Relaxed structures: ZnSnP2

In ZnSnP2, one Sn atom in 8 was replaced by Co or Au. All runs used one cell of 32 atoms, in which the atoms and the lattice relaxed.

Co substituting for Sn in ZnSnP2 (I-42d), 1 in 8, spin-polarized, relaxed in r2SCAN (VASP):
{"group": "I-4", "cell": {"a": 7.943, "c": 22.194}, "sites": [["Co", "2c", 0, 0.5, 0.25], ["P", "8g", 0.0104, 0.2375, 0.6876], ["P", "8g", 0.0108, 0.7439, 0.934], ["P", "8g", 0.0114, 0.7354, 0.4381], ["P", "8g", 0.0127, 0.2637, 0.1967], ["Sn", "2a", 0, 0, 0], ["Sn", "2b", 0, 0, 0.5], ["Sn", "2d", 0, 0.5, 0.75], ["Sn", "8g", 0.2411, 0.7452, 0.1284], ["Zn", "4e", 0, 0, 0.2487], ["Zn", "4f", 0, 0.5, 0.5039], ["Zn", "8g", 0.2437, 0.2541, 0.1279]]}

Co substituting for Sn in ZnSnP2 (I-42d), 1 in 8, spin-polarized, relaxed in PBEsol (VASP):
{"group": "I-4", "cell": {"a": 7.907, "c": 22.054}, "sites": [["Co", "2c", 0, 0.5, 0.25], ["P", "8g", 0.0116, 0.2356, 0.6877], ["P", "8g", 0.0119, 0.7433, 0.9334], ["P", "8g", 0.0126, 0.7335, 0.4383], ["P", "8g", 0.0146, 0.268, 0.198], ["Sn", "2a", 0, 0, 0], ["Sn", "2b", 0, 0, 0.5], ["Sn", "2d", 0, 0.5, 0.75], ["Sn", "8g", 0.2399, 0.7445, 0.1289], ["Zn", "4e", 0, 0, 0.2478], ["Zn", "4f", 0, 0.5, 0.5046], ["Zn", "8g", 0.2429, 0.2548, 0.128]]}

Au substituting for Sn in ZnSnP2 (I-42d), 1 in 8, relaxed in r2SCAN (VASP):
{"group": "I-4", "cell": {"a": 7.984, "c": 22.338}, "sites": [["Au", "2c", 0, 0.5, 0.25], ["P", "8g", 0.0098, 0.7377, 0.4369], ["P", "8g", 0.0101, 0.2393, 0.6873], ["P", "8g", 0.0113, 0.7404, 0.9364], ["P", "8g", 0.014, 0.2443, 0.1927], ["Sn", "2a", 0, 0, 0], ["Sn", "2b", 0, 0, 0.5], ["Sn", "2d", 0, 0.5, 0.75], ["Sn", "8g", 0.2431, 0.7503, 0.1276], ["Zn", "4e", 0, 0, 0.2503], ["Zn", "4f", 0, 0.5, 0.5008], ["Zn", "8g", 0.2466, 0.2511, 0.1265]]}

Au substituting for Sn in ZnSnP2 (I-42d), 1 in 8, relaxed in PBEsol (VASP):
{"group": "I-4", "cell": {"a": 7.951, "c": 22.242}, "sites": [["Au", "2c", 0, 0.5, 0.25], ["P", "8g", 0.011, 0.7365, 0.4368], ["P", "8g", 0.011, 0.2377, 0.6874], ["P", "8g", 0.0125, 0.7391, 0.9363], ["P", "8g", 0.0157, 0.2451, 0.193], ["Sn", "2a", 0, 0, 0], ["Sn", "2b", 0, 0, 0.5], ["Sn", "2d", 0, 0.5, 0.75], ["Sn", "8g", 0.2423, 0.7504, 0.1278], ["Zn", "4e", 0, 0, 0.2498], ["Zn", "4f", 0, 0.5, 0.5008], ["Zn", "8g", 0.2466, 0.2511, 0.1266]]}
